Relaxed structures: In3GaPSb3

Shear strain was applied to In3GaPSb3 between [001] and [010]. The strain is the decrease of the right angle between them, in hundredths of a radian. Indices refer to the conventional cell of the ordered crystal (Pm). Only the atoms relaxed in the strained cells.

In3GaPSb3 (Pm), relaxed in r2SCAN (our DFT code):
{"group": "Pm", "cell": {"a": 7.688, "b": 4.45, "c": 7.729, "beta": 109.58}, "sites": [["Ga", "1a", 0.0224, 0, 0.01], ["In", "1a", 0.4913, 0, 0.477], ["In", "1b", 0.4867, 0.5, 0.012], ["In", "1b", 0.998, 0.5, 0.4983], ["P", "1a", 0.3608, 0, 0.119], ["Sb", "1a", 0.8791, 0, 0.6416], ["Sb", "1b", 0.3772, 0.5, 0.626], ["Sb", "1b", 0.8846, 0.5, 0.1161]]}

In3GaPSb3 (Pm), relaxed in PBEsol+D3(BJ) (VASP):
{"group": "Pm", "cell": {"a": 7.557, "b": 4.38, "c": 7.605, "beta": 109.51}, "sites": [["Ga", "1a", 0.023, 0, 0.011], ["In", "1a", 0.4907, 0, 0.4751], ["In", "1b", 0.4872, 0.5, 0.0131], ["In", "1b", 0.9972, 0.5, 0.4978], ["P", "1a", 0.3615, 0, 0.1179], ["Sb", "1a", 0.8784, 0, 0.6428], ["Sb", "1b", 0.378, 0.5, 0.6269], ["Sb", "1b", 0.8841, 0.5, 0.1153]]}

In3GaPSb3 (Pm), relaxed in SOGGA (VASP):
{"group": "Pm", "cell": {"a": 7.613, "b": 4.412, "c": 7.658, "beta": 109.51}, "sites": [["Ga", "1a", 0.0234, 0, 0.011], ["In", "1a", 0.4908, 0, 0.4756], ["In", "1b", 0.4868, 0.5, 0.0127], ["In", "1b", 0.9971, 0.5, 0.4979], ["P", "1a", 0.3616, 0, 0.1184], ["Sb", "1a", 0.8786, 0, 0.6426], ["Sb", "1b", 0.3774, 0.5, 0.6264], ["Sb", "1b", 0.8843, 0.5, 0.1154]]}

In3GaPSb3 (Pm), relaxed in HSE06 (our DFT code):
{"group": "Pm", "cell": {"a": 7.685, "b": 4.447, "c": 7.71, "beta": 109.62}, "sites": [["Ga", "1a", 0.0249, 0, 0.0114], ["In", "1a", 0.4908, 0, 0.4787], ["In", "1b", 0.4876, 0.5, 0.0101], ["In", "1b", 0.9944, 0.5, 0.4982], ["P", "1a", 0.3645, 0, 0.1199], ["Sb", "1a", 0.8786, 0, 0.6424], ["Sb", "1b", 0.3737, 0.5, 0.6239], ["Sb", "1b", 0.8856, 0.5, 0.1156]]}

In3GaPSb3 (Pm), relaxed in CAM-B3LYP (our DFT code):
{"group": "Pm", "cell": {"a": 7.665, "b": 4.433, "c": 7.694, "beta": 109.7}, "sites": [["Ga", "1a", 0.02, 0, 0.0084], ["In", "1a", 0.4922, 0, 0.4802], ["In", "1b", 0.4877, 0.5, 0.0089], ["In", "1b", 0.9985, 0.5, 0.5008], ["P", "1a", 0.362, 0, 0.1197], ["Sb", "1a", 0.8789, 0, 0.6392], ["Sb", "1b", 0.3757, 0.5, 0.6242], ["Sb", "1b", 0.8849, 0.5, 0.1185]]}

In3GaPSb3 (Pm), relaxed in LDA (CP2K):
{"group": "Pm", "cell": {"a": 7.585, "b": 4.395, "c": 7.622, "beta": 109.53}, "sites": [["Ga", "1a", 0.0217, 0, 0.01], ["In", "1a", 0.4914, 0, 0.4769], ["In", "1b", 0.4873, 0.5, 0.0128], ["In", "1b", 0.998, 0.5, 0.498], ["P", "1a", 0.3609, 0, 0.1186], ["Sb", "1a", 0.8789, 0, 0.6414], ["Sb", "1b", 0.3775, 0.5, 0.6265], ["Sb", "1b", 0.8842, 0.5, 0.1158]]}

In3GaPSb3 (Pm), +1.5% shear strain between [001] and [010], relaxed in r2SCAN (our DFT code):
8
Lattice="-2.5734 -0.0193 -7.2447 0.0334 4.4504 0 7.7295 0.0579 0.0036" pbc="T T T"
In 1.3 2.252 -7.229
Sb 2.696 0.02 -6.366
Sb -1.362 2.208 -6.408
In 2.456 4.467 -3.557
In -1.143 2.226 -3.526
Sb 3.885 2.237 -2.73
P 0.025 4.45 -2.613
Ga 0.019 0.001 -0.162

In3GaPSb3 (Pm), +1.5% shear strain between [001] and [010], relaxed in PBEsol (our DFT code):
8
Lattice="-2.5556 -0.0192 -7.2051 0.0332 4.4289 0 7.6861 0.0576 0" pbc="T T T"
In 1.295 2.242 -7.187
Sb -1.354 2.197 -6.372
Sb 2.688 0.02 -6.33
In -1.131 2.216 -3.509
In 2.439 4.443 -3.536
Sb 3.867 2.224 -2.719
P -0.012 0 -2.604
Ga 0.022 0.002 -0.165

In3GaPSb3 (Pm), +1.5% shear strain between [001] and [010], relaxed in SOGGA (VASP):
8
Lattice="-2.5441 -0.0191 -7.1754 0.0331 4.4114 0 7.6581 0.0574 -0.0024" pbc="T T T"
In 1.292 2.24 -7.157
Sb 2.685 0.026 -6.305
Sb -1.349 2.188 -6.345
In -1.124 2.209 -3.493
In 2.427 4.42 -3.523
Sb 3.854 2.209 -2.709
P -0.013 0 -2.594
Ga 0.024 0.001 -0.168

In3GaPSb3 (Pm), +1.5% shear strain between [001] and [010], relaxed in HSE06 (our DFT code):
8
Lattice="-2.572 -0.0192 -7.2422 0.0333 4.4467 0 7.7103 0.0579 0.0089" pbc="T T T"
In 1.3 2.238 -7.205
Sb -1.365 2.212 -6.413
Sb 2.723 4.455 -6.353
In -1.155 2.234 -3.534
In 2.456 4.46 -3.547
Sb 3.869 2.231 -2.708
P -0.015 0.011 -2.634
Ga 0.021 0.005 -0.174

In3GaPSb3 (Pm), +1.5% shear strain between [001] and [010], relaxed in CAM-B3LYP (our DFT code):
8
Lattice="-2.5665 -0.0192 -7.2188 0.0333 4.4326 0 7.6939 0.0577 0.0088" pbc="T T T"
In 1.304 2.238 -7.203
Sb -1.343 2.199 -6.384
Sb 2.663 0.022 -6.342
In 2.432 0.018 -3.552
In -1.166 2.214 -3.518
Sb 3.855 2.235 -2.707
P -0.006 0 -2.612
Ga 0.047 4.43 -0.144

In3GaPSb3 (Pm), +3% shear strain between [001] and [010], relaxed in r2SCAN (our DFT code):
8
Lattice="-2.5734 -0.0385 -7.2447 0.0668 4.4504 0 7.7295 0.1159 0.0036" pbc="T T T"
In 1.317 2.279 -7.229
Sb 2.696 0.04 -6.365
Sb -1.344 2.19 -6.408
In 2.489 4.483 -3.557
In -1.127 2.227 -3.526
Sb 3.903 2.249 -2.73
P 0.058 4.449 -2.613
Ga 0.019 0.002 -0.162

In3GaPSb3 (Pm), +3% shear strain between [001] and [010], relaxed in PBEsol (our DFT code):
8
Lattice="-2.5556 -0.0383 -7.2051 0.0664 4.4289 0 7.6861 0.1153 0" pbc="T T T"
In 1.312 2.269 -7.187
Sb -1.337 2.18 -6.373
Sb 2.688 0.041 -6.329
In -1.115 2.218 -3.51
In 2.472 4.458 -3.536
Sb 3.884 2.234 -2.717
P -0.012 0 -2.605
Ga 0.022 0.004 -0.166

In3GaPSb3 (Pm), +3% shear strain between [001] and [010], relaxed in SOGGA (VASP):
8
Lattice="-2.5441 -0.0382 -7.1754 0.0662 4.4114 0 7.6581 0.1148 -0.0024" pbc="T T T"
In 1.308 2.269 -7.158
Sb 2.684 0.048 -6.305
Sb -1.332 2.17 -6.346
In -1.108 2.212 -3.493
In 2.46 4.431 -3.523
Sb 3.871 2.216 -2.709
P -0.013 0 -2.594
Ga 0.024 0.003 -0.168

In3GaPSb3 (Pm), +3% shear strain between [001] and [010], relaxed in HSE06 (our DFT code):
8
Lattice="-2.572 -0.0385 -7.2422 0.0666 4.4467 0.0001 7.7103 0.1158 0.0089" pbc="T T T"
In 1.314 2.266 -7.217
Sb -1.344 2.192 -6.409
Sb 2.751 4.478 -6.353
In -1.132 2.231 -3.531
In 2.484 4.478 -3.549
Sb 3.889 2.247 -2.718
P -0.014 0.006 -2.624
Ga 0.019 0.005 -0.167

In3GaPSb3 (Pm), +3% shear strain between [001] and [010], relaxed in CAM-B3LYP (our DFT code):
8
Lattice="-2.5665 -0.0384 -7.2188 0.0665 4.4326 0.0001 7.6939 0.1154 0.0088" pbc="T T T"
In 1.321 2.262 -7.201
Sb -1.327 2.18 -6.386
Sb 2.664 0.045 -6.342
In 2.431 0.036 -3.551
In -1.15 2.211 -3.518
Sb 3.871 2.253 -2.707
P 0.06 4.431 -2.613
Ga 0.081 4.426 -0.144

In3GaPSb3 (Pm), +4.5% shear strain between [001] and [010], relaxed in r2SCAN (our DFT code):
8
Lattice="-2.5734 -0.0578 -7.2447 0.1002 4.4504 0 7.7295 0.1738 0.0036" pbc="T T T"
In 1.334 2.306 -7.231
Sb 2.695 0.062 -6.364
Sb -1.326 2.171 -6.409
In 2.521 4.499 -3.556
In -1.11 2.227 -3.528
Sb 3.921 2.262 -2.731
P 0.09 4.448 -2.612
Ga 0.018 0.002 -0.162

In3GaPSb3 (Pm), +4.5% shear strain between [001] and [010], relaxed in PBEsol (our DFT code):
8
Lattice="-2.5556 -0.0575 -7.2051 0.0997 4.4289 0 7.6861 0.1729 0" pbc="T T T"
In 1.33 2.299 -7.188
Sb -1.319 2.162 -6.374
Sb 2.688 0.065 -6.328
In -1.099 2.22 -3.511
In 2.505 4.468 -3.535
Sb 3.902 2.241 -2.717
P -0.013 0 -2.604
Ga 0.021 0.005 -0.165

In3GaPSb3 (Pm), +4.5% shear strain between [001] and [010], relaxed in PBEsol+D3(BJ) (VASP):
8
Lattice="-2.5257 -0.0569 -7.1221 0.0986 4.3795 0 7.6052 0.171 -0.0033" pbc="T T T"
In 1.317 2.302 -7.108
Sb 2.667 0.088 -6.255
Sb -1.304 2.133 -6.299
In -1.081 2.201 -3.472
In 2.472 4.394 -3.493
Sb 3.868 2.191 -2.693
P -0.018 0 -2.574
Ga 0.022 0.002 -0.163

In3GaPSb3 (Pm), +4.5% shear strain between [001] and [010], relaxed in SOGGA (VASP):
8
Lattice="-2.5441 -0.0573 -7.1754 0.0993 4.4114 0 7.6581 0.1723 -0.0024" pbc="T T T"
In 1.325 2.297 -7.159
Sb 2.684 0.07 -6.303
Sb -1.314 2.152 -6.347
In -1.092 2.215 -3.495
In 2.493 4.444 -3.521
Sb 3.89 2.224 -2.709
P -0.014 0 -2.594
Ga 0.022 0.004 -0.168

In3GaPSb3 (Pm), +4.5% shear strain between [001] and [010], relaxed in HSE06 (our DFT code):
8
Lattice="-2.572 -0.0577 -7.2422 0.1 4.4467 0.0001 7.7103 0.1736 0.0089" pbc="T T T"
In 1.33 2.296 -7.221
Sb -1.325 2.171 -6.406
Sb 2.783 4.502 -6.354
In 2.516 4.497 -3.55
In -1.114 2.228 -3.53
Sb 3.906 2.261 -2.72
P -0.013 0.002 -2.621
Ga 0.019 0.004 -0.165

In3GaPSb3 (Pm), +4.5% shear strain between [001] and [010], relaxed in CAM-B3LYP (our DFT code):
8
Lattice="-2.5665 -0.0575 -7.2188 0.0998 4.4326 0.0001 7.6939 0.1731 0.0088" pbc="T T T"
In 1.34 2.285 -7.198
Sb -1.308 2.163 -6.389
Sb 2.667 0.065 -6.341
In -1.136 2.21 -3.52
In 2.528 4.486 -3.548
Sb 3.887 2.269 -2.707
P 0.09 4.432 -2.614
Ga 0.115 4.426 -0.145

In3GaPSb3 (Pm), +4.5% shear strain between [001] and [010], relaxed in LDA (CP2K):
8
Lattice="-2.5333 -0.0571 -7.1481 0.0988 4.3946 0 7.6221 0.1716 -0.0012" pbc="T T T"
In 1.319 2.277 -7.136
Sb 2.662 0.061 -6.281
Sb -1.304 2.145 -6.322
In -1.091 2.202 -3.485
In 2.488 4.439 -3.511
Sb 3.87 2.229 -2.698
P 0.087 4.393 -2.58
Ga 0.02 0.004 -0.156
